CaVAsO6 (P312)

CaVAsO6 was built from BaVAsO6 (P312) by replacing Ba by Ca.

Method
The geometry is from HSE06 (VASP, 520 eV cutoff) under symmetry constraints. Single-point runs followed with RPA@r2SCAN (VASP). Values from r2SCAN (VASP) follow a separate relaxation.

Computing times, on virtual CPUs of a shared Intel Xeon server
Method | k-points | One run
HSE06 (VASP) | 4×4×3 | 4.7 min on 16 CPUs
r2SCAN (VASP) | 6×6×4 | 2.2 min on 1 CPU
r2SCAN+rVV10 (VASP) | 6×6×4 | 2.6 min on 1 CPU
MGGAC (VASP) | 6×6×4 | 1.8 min on 1 CPU
LC-ωPBE (VASP) | 3×3×2 | 3.2 min on 2 CPUs
RPA@r2SCAN (VASP) | n/a | 48 min on 16 CPUs
One run is the wall time to compute the 9-atom cell from scratch, at fixed geometry with those k-points, plus any analysis of its bands, orbitals and charges, which differs between methods. Semilocal runs correct the energies, forces and stresses of HSE06 (VASP) for a coarse k-mesh, and a single run's time leaves them out. The RPA's time for a cell covers about twenty starts of its program, on the primitive cell and several k-meshes, which count as one run.

The RPA's numerical error is about 5 meV per atom in a crystal with a clear gap and 15 in one without, or at times three times that, so it doesn't resolve smaller differences. The HSE06 k-mesh is coarse, which can put its gap about 0.05 eV off.

Structure
The crystal is trigonal (P312). Its primitive cell in extended XYZ format, in Å:
9
Lattice="4.9042 0 0 -2.4521 4.2472 0 0 0 5.0616" pbc="T T T"
O 1.87 0.024 3.556
O 3.948 1.607 3.556
O 1.538 2.616 3.556
O 3.366 2.616 1.506
O 3.034 0.024 1.506
O 0.956 1.607 1.506
V 0 2.831 2.531
As 2.452 1.416 2.531
Ca 0 0 0

Stability
At 0 K, the machine-learned potential PET-MAD-S 1.6 finds it unstable, with imaginary vibration at the zone centre (down to 31i cm⁻¹).

Properties
Property | HSE06 | r2SCAN | RPA@r2SCAN
Band gap (eV) | 3.09 | 1.89 | n/a
Formation energy (eV/atom) | −2.211 | −2.360 | −2.292
Volume per atom (Å³) | 11.71 | 11.74 | n/a
Harmonic-mean electron mass (m_e) | n/a | 1.094 | n/a
Harmonic-mean hole mass (m_e) | n/a | 3.59 | n/a

In HSE06 the gap is indirect; the conduction edge is mainly V d. LC-ωPBE typically makes a semiconductor's gap 4.5 eV too wide. The hybrid LC-ωPBE in the program VASP disagrees on the band gap, giving 8.49 eV.